Relaxed structures: W6AlSiC4

A uniaxial stress strained W6AlSiC4 along [1-100]. Positive strain is tensile. Indices refer to the conventional cell of the ordered crystal (P-6m2). The atoms and the rest of the lattice relaxed, so that the only stress is the imposed one.

W6AlSiC4 (P-6m2), -2% uniaxial strain along [1-100], relaxed in PBEsol (VASP):
{"group": "Amm2", "cell": {"a": 18.005, "b": 3.081, "c": 5.203}, "sites": [["Al", "2a", 0, 0, 0.005], ["C", "4c", 0.1848, 0, 0.3344], ["C", "4c", 0.3277, 0, 0.6654], ["Si", "2b", 0.5, 0, 0.9938], ["W", "4c", 0.1215, 0, 0.6689], ["W", "4c", 0.257, 0, 0.0019], ["W", "4c", 0.3933, 0, 0.3299]]}

W6AlSiC4 (P-6m2), -1% uniaxial strain along [1-100], relaxed in PBEsol (VASP):
{"group": "Amm2", "cell": {"a": 17.929, "b": 3.074, "c": 5.256}, "sites": [["Al", "2a", 0, 0, 0.0024], ["C", "4c", 0.1848, 0, 0.3339], ["C", "4c", 0.3277, 0, 0.6661], ["Si", "2b", 0.5, 0, 0.9969], ["W", "4c", 0.1219, 0, 0.6677], ["W", "4c", 0.2568, 0, 0.001], ["W", "4c", 0.3934, 0, 0.3317]]}

W6AlSiC4 (P-6m2), +1% uniaxial strain along [1-100], relaxed in PBEsol (VASP):
{"group": "Amm2", "cell": {"a": 17.799, "b": 3.057, "c": 5.362}, "sites": [["Al", "2a", 0, 0, 0.0019], ["C", "4c", 0.1848, 0, 0.6671], ["C", "4c", 0.3279, 0, 0.3329], ["Si", "2b", 0.5, 0, 0.9972], ["W", "4c", 0.1224, 0, 0.3341], ["W", "4c", 0.2568, 0, 0.001], ["W", "4c", 0.3938, 0, 0.6654]]}

W6AlSiC4 (P-6m2), +2% uniaxial strain along [1-100], relaxed in PBEsol (VASP):
{"group": "Amm2", "cell": {"a": 17.738, "b": 3.049, "c": 5.415}, "sites": [["Al", "2a", 0, 0, 0.0037], ["C", "4c", 0.1849, 0, 0.6673], ["C", "4c", 0.328, 0, 0.3325], ["Si", "2b", 0.5, 0, 0.9945], ["W", "4c", 0.1227, 0, 0.3346], ["W", "4c", 0.2568, 0, 0.0021], ["W", "4c", 0.394, 0, 0.6645]]}

W6AlSiC4 (P-6m2), +2% uniaxial strain along [1-100], other dimensions held, relaxed in PBEsol (VASP):
{"group": "Amm2", "cell": {"a": 17.862, "b": 3.065, "c": 5.415}, "sites": [["Al", "2a", 0, 0, 0.0024], ["C", "4c", 0.1852, 0, 0.6672], ["C", "4c", 0.328, 0, 0.3328], ["Si", "2b", 0.5, 0, 0.9958], ["W", "4c", 0.1235, 0, 0.3343], ["W", "4c", 0.257, 0, 0.0017], ["W", "4c", 0.3936, 0, 0.6649]]}
